Relaxed structures: Ir4CuNi3

The Cu and Ni atoms of Ir4CuNi3 were arranged in different patterns on the sites that they share. All patterns used one cell of 16 atoms with 8 of these sites, and the atoms and the lattice relaxed.

Ir4CuNi3 (Pmm2), relaxed in r2SCAN (VASP):
{"group": "Pmm2", "cell": {"a": 4.304, "b": 5.339, "c": 4.433}, "sites": [["Cu", "1a", 0, 0, 0.9244], ["Ir", "1c", 0.5, 0, 0.5832], ["Ir", "1d", 0.5, 0.5, 0.5887], ["Ir", "2g", 0, 0.2531, 0.4159], ["Ni", "1b", 0, 0.5, 0.9211], ["Ni", "2h", 0.5, 0.2527, 0.0827]]}

Ir4CuNi3 (Pmm2), relaxed in PBEsol (VASP):
{"group": "Pmm2", "cell": {"a": 4.274, "b": 5.308, "c": 4.426}, "sites": [["Cu", "1a", 0, 0, 0.9237], ["Ir", "1c", 0.5, 0, 0.5839], ["Ir", "1d", 0.5, 0.5, 0.5897], ["Ir", "2g", 0, 0.2528, 0.4153], ["Ni", "1b", 0, 0.5, 0.9215], ["Ni", "2h", 0.5, 0.2527, 0.0826]]}

Ir4CuNi3 (P-1), relaxed in PBEsol (VASP):
{"group": "P-1", "cell": {"a": 5.307, "b": 6.153, "c": 6.155, "alpha": 91.99, "beta": 90.02, "gamma": 90.05}, "sites": [["Cu", "2i", 0.1253, 0.0857, 0.1631], ["Ir", "2i", 0.1258, 0.1703, 0.5813], ["Ir", "2i", 0.1269, 0.6638, 0.0841], ["Ir", "2i", 0.3759, 0.8307, 0.4221], ["Ir", "2i", 0.3769, 0.3323, 0.9149], ["Ni", "2i", 0.1264, 0.5847, 0.6656], ["Ni", "2i", 0.3762, 0.4151, 0.3343], ["Ni", "2i", 0.3766, 0.9154, 0.8351]]}

Ir4CuNi3 (Amm2), relaxed in r2SCAN (VASP):
{"group": "Amm2", "cell": {"a": 2.667, "b": 8.61, "c": 8.873}, "sites": [["Cu", "2a", 0, 0, 0.0375], ["Ir", "2b", 0.5, 0, 0.2971], ["Ir", "2b", 0.5, 0, 0.7872], ["Ir", "4d", 0, 0.2493, 0.2068], ["Ni", "2a", 0, 0, 0.5399], ["Ni", "4e", 0.5, 0.2492, 0.9587]]}

Ir4CuNi3 (Amm2), relaxed in PBEsol (VASP):
{"group": "Amm2", "cell": {"a": 2.652, "b": 8.553, "c": 8.856}, "sites": [["Cu", "2a", 0, 0, 0.0378], ["Ir", "2b", 0.5, 0, 0.2966], ["Ir", "2b", 0.5, 0, 0.7882], ["Ir", "4d", 0, 0.2497, 0.2065], ["Ni", "2a", 0, 0, 0.5397], ["Ni", "4e", 0.5, 0.2497, 0.9587]]}
